Computed properties of CoP2 (Pa-3)

CoP2 was built from NiP2 (Pa-3) by replacing Ni by Co.

How was it computed?
We optimised the atoms and lattice with plane-wave r2SCAN in VASP, keeping the symmetry. For comparison we relaxed it with PBEsol (VASP) and the machine-learned potential PET-OMat-S.

Computing times, on virtual CPUs of a shared Intel Xeon server
Method | k-points | One run
r2SCAN (VASP) | 6×6×6 | not given
r2SCAN (GPAW) | 6×6×6 | 90 s on 6 CPUs
PBEsol (VASP) | 6×6×6 | not given
SCAN (VASP) | 6×6×6 | not given
HSE03 (VASP) | 3×3×3 | not given
PET-OMat-S | n/a | under 1 s on 1 CPU
One run is the wall time to compute the 12-atom cell from scratch, at fixed geometry with those k-points, plus any analysis of its bands, orbitals and charges, which differs between methods.

A machine-learned potential finds that this structure, once disturbed, distorts and gains at least 31 meV per atom. r2SCAN: This metal's shear constants change too much with the k-mesh or smearing to give. The properties listed below are for a state with no moment on Co. The formation energy's elemental references include orthorhombic P. The density of states is a broadened average over interpolated bands, and can be 20% or more from the value at the Fermi level itself.

Where are the atoms?
The crystal is cubic (Pa-3). Its primitive cell in POSCAR format:
CoP2
1.0
5.4094 0 0
0 5.4094 0
0 0 5.4094
P Co
8 4
Direct
0.3837 0.1163 0.8837
0.1163 0.8837 0.3837
0.8837 0.3837 0.1163
0.6163 0.6163 0.6163
0.3837 0.3837 0.3837
0.1163 0.6163 0.8837
0.8837 0.1163 0.6163
0.6163 0.8837 0.1163
0 0.5 0.5
0.5 0.5 0
0.5 0 0.5
0 0 0

What is known of its stability?
At 0 K, r2SCAN finds it unstable against strain.

What does the calculation predict?
Property | Method and value
Formation energy (eV/atom) | r2SCAN gives −0.282, PBEsol gives −0.434, PET-OMat-S gives −0.343
Volume per atom (Å³) | r2SCAN gives 13.19, PBEsol gives 12.87, PET-OMat-S gives 13.33
Density of states within 0.4 eV of E_F (states/eV per atom) | r2SCAN gives 0.74, PBEsol gives 0.75
Highest phonon at Γ (cm⁻¹) | PBEsol gives 415, PET-OMat-S gives 414

It has no band gap in r2SCAN, and the states at the Fermi level are mainly Co d and P p.

What has been measured?
A sample of this composition has been made, with a cell that fits P21/c (quoted by Kang et al., 2022).